Computed properties of FeCuO4 (Amm2)

The starting structure is that of CuO2 (Cmcm), with 1/2 of the Cu replaced by Fe in one ordered arrangement.

Method
Structure relaxed by rev-vdW-DF2 in the program VASP. Also run on that structure: r2SCAN+rVV10 (VASP) and LDA (GPAW).

Computing times, on virtual CPUs of a shared server
Method | k-points | One run
rev-vdW-DF2 (VASP) | 10×14×14 | not given
LDA (GPAW) | 10×14×14 | 17 min on 8 CPUs
r2SCAN+rVV10 (VASP) | 10×14×14 | not given
One run is the wall time to compute the 6-atom cell from scratch, at fixed geometry with those k-points, plus any analysis of its bands, orbitals and charges, which differs between methods.

A machine-learned potential finds that this structure, once disturbed, distorts and gains at least 200 meV per atom. The density of states is a broadened average over interpolated bands, and can be 20% or more from the value at the Fermi level itself. rev-vdW-DF2 often misses the gap of magnetic compounds like this one. The spins were started parallel, and another order may lie lower.

Structure
The crystal is orthorhombic (Amm2). Its primitive cell in extended XYZ format, in Å:
6
Lattice="3.8838 0 0 0 1.4084 5.3396 0 -1.4084 5.3396" pbc="T T T"
O 0 0 5.856
O 1.942 0 4.698
O 0 0 8.526
O 1.942 0 2.263
Fe 1.942 0 8.937
Cu 0 0 1.758

Properties
Method | Formation energy (eV/atom) | Spin moment per atom (μB) | Volume per atom (Å³) | Density of states at E_F (states/eV per atom)
rev-vdW-DF2 | −0.695 | 0.05 | 9.74 | 0.75
r2SCAN+rVV10 | n/a | 0.41 | n/a | 0.52
LDA | n/a | 0.08 | n/a | 0.85

It has no band gap in rev-vdW-DF2, and the states at the Fermi level are mainly Fe d, O p and Cu d. Local-orbital LDA in the program SIESTA disagrees on the volume per atom, giving 8.90 Å³.